Relaxed structures: Mn6GaSn

A uniaxial stress strained Mn6GaSn along [0001]. Positive strain is tensile. The atoms and the rest of the lattice relaxed, so that the only stress is the imposed one.

Mn6GaSn (P-6m2), -1.6% uniaxial strain along [0001], spin-polarized, relaxed in PBEsol:
{"group": "P-6m2", "cell": {"a": 5.252, "c": 4.101}, "sites": [["Ga", "1f", "2/3", "1/3", 0.5], ["Mn", "3j", 0.3224, 0.1612, 0], ["Mn", "3k", 0.1481, 0.2962, 0.5], ["Sn", "1c", "1/3", "2/3", 0]]}

Mn6GaSn (P-6m2), -0.8% uniaxial strain along [0001], spin-polarized, relaxed in PBEsol:
{"group": "P-6m2", "cell": {"a": 5.241, "c": 4.134}, "sites": [["Ga", "1f", "2/3", "1/3", 0.5], ["Mn", "3j", 0.3225, 0.1612, 0], ["Mn", "3k", 0.1484, 0.2967, 0.5], ["Sn", "1c", "1/3", "2/3", 0]]}

Mn6GaSn (P-6m2), +0.8% uniaxial strain along [0001], spin-polarized, relaxed in PBEsol:
{"group": "P-6m2", "cell": {"a": 5.225, "c": 4.201}, "sites": [["Ga", "1f", "2/3", "1/3", 0.5], ["Mn", "3j", 0.3226, 0.1613, 0], ["Mn", "3k", 0.1492, 0.2984, 0.5], ["Sn", "1c", "1/3", "2/3", 0]]}

Mn6GaSn (P-6m2), +1.6% uniaxial strain along [0001], spin-polarized, relaxed in PBEsol:
{"group": "P-6m2", "cell": {"a": 5.217, "c": 4.234}, "sites": [["Ga", "1f", "2/3", "1/3", 0.5], ["Mn", "3j", 0.3223, 0.1611, 0], ["Mn", "3k", 0.1495, 0.299, 0.5], ["Sn", "1c", "1/3", "2/3", 0]]}

Mn6GaSn (P-6m2), +1.6% uniaxial strain along [0001], other dimensions held, spin-polarized, relaxed in PBEsol:
{"group": "P-6m2", "cell": {"a": 5.233, "c": 4.234}, "sites": [["Ga", "1f", "2/3", "1/3", 0.5], ["Mn", "3j", 0.322, 0.161, 0], ["Mn", "3k", 0.1493, 0.2986, 0.5], ["Sn", "1c", "1/3", "2/3", 0]]}
